Computed properties of Ta5Nb2C7 (C2/m)

The starting structure is that of TaC (Fm-3m), with 2/7 of the Ta replaced by Nb in one ordered arrangement.

Method
PBEsol: plane-wave DFT (VASP), gave the structure
PET-MAD-S 1.6: machine-learned potential, relaxed for itself

Computing times, on virtual CPUs of a shared server
Method | k-points | Work | Runs | Total CPU time
PBEsol (VASP) | 6×5×4 to 8×8×4 | 3 cells of 14 to 28 atoms, relaxed | 17 | 5 h
revTPSS (VASP) | 6×5×4 to 8×8×4 | 3 cells of 14 to 28 atoms, fixed geometry | 3 | 2.6 h
PET-MAD-S 1.6 | n/a | 3 cells of 14 to 28 atoms, relaxed, some with phonons and elastic constants | 106 | 1.3 min
This crystal was computed as one of a series. A total includes any relaxation, mostly from another method's geometry, and further runs for band edges, spin states, other properties or references, whose cells and meshes can differ.

The formation energy's elemental references include diamond-cubic C. The density of states is a broadened average over interpolated bands, and can be 20% or more from the value at the Fermi level itself. The k-mesh alone can make changes of about 3% in the density of states, so its trend here is hardly resolved.

Structure
data_Ta5Nb2C7
_symmetry_space_group_name_H-M 'C2/m'
_symmetry_Int_Tables_number 12
_cell_length_a 9.946
_cell_length_b 4.435
_cell_length_c 7.038
_cell_angle_alpha 90
_cell_angle_beta 98.11
_cell_angle_gamma 90
loop_
_atom_site_label
_atom_site_fract_x
_atom_site_fract_y
_atom_site_fract_z
C1 0.0714 0 0.2141
C2 0.2131 0 0.642
C3 0 0.5 0.5
C4 0.3555 0 0.0724
Nb1 0.5718 0 0.2127
Ta1 0.2854 0 0.3573
Ta2 0 0 0.5
Ta3 0.8578 0 0.0721

Stability
At 0 K, PET-MAD-S 1.6 finds no imaginary vibration in a supercell of 56 atoms.

Properties
Method | Formation energy (eV/atom) | Bulk modulus (GPa) | Density of states within 0.4 eV of E_F (states/eV per atom)
PBEsol | −0.667 | n/a | 0.33
PET-MAD-S 1.6 | −0.728 | 249 | n/a